Relaxed structures: Ti2SnPtS8

Biaxial strain was applied to Ti2SnPtS8 in the (0001) plane. Positive strain is tensile. The atoms and the rest of the lattice relaxed, so that the only stress is the imposed one.

Ti2SnPtS8 (P3m1), relaxed in rev-vdW-DF2 (Quantum ESPRESSO):
{"group": "P3m1", "cell": {"a": 3.523, "c": 22.471}, "sites": [["Pt", "1a", 0, 0, 0.2432], ["S", "1b", "1/3", "2/3", 0.0652], ["S", "1b", "1/3", "2/3", 0.2993], ["S", "1b", "1/3", "2/3", 0.5652], ["S", "1b", "1/3", "2/3", 0.8169], ["S", "1c", "2/3", "1/3", 0.1873], ["S", "1c", "2/3", "1/3", 0.428], ["S", "1c", "2/3", "1/3", 0.695], ["S", "1c", "2/3", "1/3", 0.9432], ["Sn", "1a", 0, 0, 0.4966], ["Ti", "1a", 0, 0, 0.0042], ["Ti", "1a", 0, 0, 0.756]]}

Ti2SnPtS8 (P3m1), -0.8% biaxial strain in the (0001) plane, relaxed in r2SCAN+rVV10 (VASP):
{"group": "P3m1", "cell": {"a": 3.488, "c": 22.881}, "sites": [["Pt", "1a", 0, 0, 0.2437], ["S", "1b", "1/3", "2/3", 0.0636], ["S", "1b", "1/3", "2/3", 0.299], ["S", "1b", "1/3", "2/3", 0.5639], ["S", "1b", "1/3", "2/3", 0.8157], ["S", "1c", "2/3", "1/3", 0.1885], ["S", "1c", "2/3", "1/3", 0.4306], ["S", "1c", "2/3", "1/3", 0.6954], ["S", "1c", "2/3", "1/3", 0.9433], ["Sn", "1a", 0, 0, 0.4973], ["Ti", "1a", 0, 0, 0.0034], ["Ti", "1a", 0, 0, 0.7556]]}

Ti2SnPtS8 (P3m1), -0.8% biaxial strain in the (0001) plane, relaxed in rev-vdW-DF2 (Quantum ESPRESSO):
{"group": "P3m1", "cell": {"a": 3.495, "c": 22.619}, "sites": [["Pt", "1a", 0, 0, 0.243], ["S", "1b", "1/3", "2/3", 0.0648], ["S", "1b", "1/3", "2/3", 0.2994], ["S", "1b", "1/3", "2/3", 0.5657], ["S", "1b", "1/3", "2/3", 0.8171], ["S", "1c", "2/3", "1/3", 0.1868], ["S", "1c", "2/3", "1/3", 0.4286], ["S", "1c", "2/3", "1/3", 0.695], ["S", "1c", "2/3", "1/3", 0.9426], ["Sn", "1a", 0, 0, 0.4972], ["Ti", "1a", 0, 0, 0.0037], ["Ti", "1a", 0, 0, 0.7561]]}

Ti2SnPtS8 (P3m1), -1.6% biaxial strain in the (0001) plane, relaxed in r2SCAN+rVV10 (VASP):
{"group": "P3m1", "cell": {"a": 3.46, "c": 23.035}, "sites": [["Pt", "1a", 0, 0, 0.2437], ["S", "1b", "1/3", "2/3", 0.0631], ["S", "1b", "1/3", "2/3", 0.2993], ["S", "1b", "1/3", "2/3", 0.5645], ["S", "1b", "1/3", "2/3", 0.8158], ["S", "1c", "2/3", "1/3", 0.1882], ["S", "1c", "2/3", "1/3", 0.4312], ["S", "1c", "2/3", "1/3", 0.6953], ["S", "1c", "2/3", "1/3", 0.9426], ["Sn", "1a", 0, 0, 0.4979], ["Ti", "1a", 0, 0, 0.0029], ["Ti", "1a", 0, 0, 0.7556]]}

Ti2SnPtS8 (P3m1), -1.6% biaxial strain in the (0001) plane, relaxed in rev-vdW-DF2 (Quantum ESPRESSO):
{"group": "P3m1", "cell": {"a": 3.467, "c": 22.772}, "sites": [["Pt", "1a", 0, 0, 0.2428], ["S", "1b", "1/3", "2/3", 0.0643], ["S", "1b", "1/3", "2/3", 0.2996], ["S", "1b", "1/3", "2/3", 0.5662], ["S", "1b", "1/3", "2/3", 0.8174], ["S", "1c", "2/3", "1/3", 0.1862], ["S", "1c", "2/3", "1/3", 0.4292], ["S", "1c", "2/3", "1/3", 0.6951], ["S", "1c", "2/3", "1/3", 0.942], ["Sn", "1a", 0, 0, 0.4978], ["Ti", "1a", 0, 0, 0.0032], ["Ti", "1a", 0, 0, 0.7563]]}

Ti2SnPtS8 (P3m1), -2.4% biaxial strain in the (0001) plane, relaxed in r2SCAN+rVV10 (VASP):
{"group": "P3m1", "cell": {"a": 3.432, "c": 23.178}, "sites": [["Pt", "1a", 0, 0, 0.2436], ["S", "1b", "1/3", "2/3", 0.0627], ["S", "1b", "1/3", "2/3", 0.2996], ["S", "1b", "1/3", "2/3", 0.565], ["S", "1b", "1/3", "2/3", 0.816], ["S", "1c", "2/3", "1/3", 0.1877], ["S", "1c", "2/3", "1/3", 0.4318], ["S", "1c", "2/3", "1/3", 0.6953], ["S", "1c", "2/3", "1/3", 0.942], ["Sn", "1a", 0, 0, 0.4984], ["Ti", "1a", 0, 0, 0.0023], ["Ti", "1a", 0, 0, 0.7557]]}

Ti2SnPtS8 (P3m1), -2.4% biaxial strain in the (0001) plane, relaxed in rev-vdW-DF2 (Quantum ESPRESSO):
{"group": "P3m1", "cell": {"a": 3.439, "c": 22.92}, "sites": [["Pt", "1a", 0, 0, 0.2426], ["S", "1b", "1/3", "2/3", 0.0639], ["S", "1b", "1/3", "2/3", 0.2998], ["S", "1b", "1/3", "2/3", 0.5668], ["S", "1b", "1/3", "2/3", 0.8176], ["S", "1c", "2/3", "1/3", 0.1857], ["S", "1c", "2/3", "1/3", 0.4298], ["S", "1c", "2/3", "1/3", 0.6951], ["S", "1c", "2/3", "1/3", 0.9413], ["Sn", "1a", 0, 0, 0.4983], ["Ti", "1a", 0, 0, 0.0027], ["Ti", "1a", 0, 0, 0.7564]]}

Ti2SnPtS8 (P3m1), -2.4% biaxial strain in the (0001) plane, other dimensions held, relaxed in r2SCAN+rVV10 (VASP):
{"group": "P3m1", "cell": {"a": 3.432, "c": 22.718}, "sites": [["Pt", "1a", 0, 0, 0.2438], ["S", "1b", "1/3", "2/3", 0.0642], ["S", "1b", "1/3", "2/3", 0.3008], ["S", "1b", "1/3", "2/3", 0.5657], ["S", "1b", "1/3", "2/3", 0.8168], ["S", "1c", "2/3", "1/3", 0.187], ["S", "1c", "2/3", "1/3", 0.4301], ["S", "1c", "2/3", "1/3", 0.694], ["S", "1c", "2/3", "1/3", 0.9414], ["Sn", "1a", 0, 0, 0.498], ["Ti", "1a", 0, 0, 0.0028], ["Ti", "1a", 0, 0, 0.7554]]}

Ti2SnPtS8 (P3m1), -2.4% biaxial strain in the (0001) plane, other dimensions held, relaxed in rev-vdW-DF2 (Quantum ESPRESSO):
{"group": "P3m1", "cell": {"a": 3.439, "c": 22.459}, "sites": [["Pt", "1a", 0, 0, 0.2431], ["S", "1b", "1/3", "2/3", 0.0655], ["S", "1b", "1/3", "2/3", 0.3012], ["S", "1b", "1/3", "2/3", 0.5674], ["S", "1b", "1/3", "2/3", 0.8184], ["S", "1c", "2/3", "1/3", 0.1851], ["S", "1c", "2/3", "1/3", 0.4279], ["S", "1c", "2/3", "1/3", 0.6937], ["S", "1c", "2/3", "1/3", 0.9407], ["Sn", "1a", 0, 0, 0.4977], ["Ti", "1a", 0, 0, 0.0031], ["Ti", "1a", 0, 0, 0.7561]]}
